W2Mo2S2Te5Se (Pm)

This crystal was modelled from WMoSSe3 (Pmn21; itself made from WSe2 by substitution) by replacing 83.3% of the Se by Te in an ordered pattern.

Method
VASP relaxed the cell in PBE+D3(BJ), with PBE PAW potentials (S, Se, Mo_sv, Te, W_sv), a 450 eV cutoff, Gaussian smearing of 0.02 eV. That geometry also served for the hybrid HSE06 (VASP). A copy was also relaxed with the machine-learned potential PET-OMAD-S+D3(BJ).

Computing times, on virtual CPUs of a shared server
Method | k-points | One run
PBE+D3(BJ) (VASP) | 8×2×5 | 3.8 min on 2 CPUs
HSE06 (VASP) | 5×1×3 | 12 min on 4 CPUs
PET-OMAD-S+D3(BJ) | n/a | under 1 s on 1 CPU
One run is the wall time to compute the 12-atom cell from scratch, at fixed geometry with those k-points, plus any analysis of its bands, orbitals and charges, which differs between methods.

Spin-orbit coupling is left out of the properties listed below, though the crystal holds Te and W. The formation energy's elemental references include the S8 molecule.

Structure
The crystal is monoclinic (Pm). Its primitive cell in extended XYZ format, in Å:
12
Lattice="0 3.3797 0 -0.157 0 13.4741 5.8142 0 -0.0703" pbc="T T T"
S 0.886 1.69 12.041
S 3.985 0 1.424
Te 4.633 1.69 4.722
Te 1.107 1.69 1.931
Te 4.703 1.69 8.465
Te 3.807 0 11.558
Te 1.761 0 8.56
Se 1.743 0 5.002
Mo 4.951 1.69 -0.02
Mo 2.034 0 -0.003
W 0.816 1.69 6.644
W 3.673 0 6.625

Properties
Method | Band gap (eV) | Formation energy (eV/atom) | Volume per atom (Å³) | Bulk modulus (GPa)
PBE+D3(BJ) | 0.62 | −0.387 | 22.06 | n/a
HSE06 | 1.05 | n/a | n/a | n/a
PET-OMAD-S+D3(BJ) | n/a | −0.398 | 20.89 | 68

In PBE+D3(BJ) the gap is indirect; the valence edge is mainly Mo d and W d; the conduction edge is mainly Mo d and W d.

Stability
At 0 K, PET-OMAD-S+D3(BJ) finds no imaginary vibration in a supercell of 24 atoms. Its PBE+D3(BJ) energy of mixing from WMoSSe3 and WMoSTe3 in the Pmn21 structure is −6 meV/atom.